Computed properties of Hf2ZrSnTi4O16 (C2)

Hf2ZrSnTi4O16 was built from HfZrGe2O8 (I-4; itself made from ZrGeO4 by substitution) by replacing Ge by Ti, then replacing 50% of the Zr by Sn in an ordered pattern.

The geometry is from PBE (420 eV cutoff) under symmetry constraints. Single-point runs followed with the hybrid B3LYP+D3(BJ). Values from the machine-learned potential SevenNet-0+D3(BJ) follow a separate relaxation.

Computing times, on virtual CPUs of a shared Intel Xeon (Granite Rapids) server
Method | k-points | One run
PBE | 4×4×3 | 3.8 min on 1 CPU
r2SCAN | 4×4×3 | 84 s on 2 CPUs
B3LYP+D3(BJ) | 2×2×2 | 5 min on 1 CPU
SevenNet-0+D3(BJ) | n/a | under 1 s on 1 CPU
One run is the wall time to compute the 24-atom cell from scratch, at fixed geometry with those k-points, plus any analysis of its bands, orbitals and charges, which differs between methods.

A machine-learned potential finds that this structure, once disturbed, distorts and gains at least 11 meV per atom.

Property | Method and value
Band gap (eV) | PBE gives 2.81, B3LYP+D3(BJ) gives 4.65
Formation energy (eV/atom) | PBE gives −2.961, SevenNet-0+D3(BJ) gives −3.097
Volume per atom (Å³) | PBE gives 10.95, SevenNet-0+D3(BJ) gives 10.61
Harmonic-mean hole mass (m_e) | PBE gives 2.31

In PBE the gap is indirect; the valence edge is mainly O p; the conduction edge is mainly Ti d.

At 0 K, PBE finds it unstable against strain.

Monoclinic, C2 (No. 5), with a = 7.031 Å, b = 10.618 Å, c = 7.043 Å, β = 90.0°
O 4c (0.274, 0.0857, 0.540), 4c (0.270, 0.5840, 0.042), 4c (0.213, 0.3324, 0.022), 4c (0.287, 0.3363, 0.478), 4c (0.476, 0.1667, 0.214), 4c (0.021, 0.1646, 0.288), 4c (0.041, 0.9154, 0.226), 4c (0.040, 0.4147, 0.729)
Ti 2b (0, 0.4999, 1/2), 2a (0, 0.0000, 0), 4c (0.248, 0.2503, 0.250)
Sn 2a (0, 0.4991, 0)
Zr 2b (0, 0.0004, 1/2)
Hf 4c (0.248, 3/4, 0.250)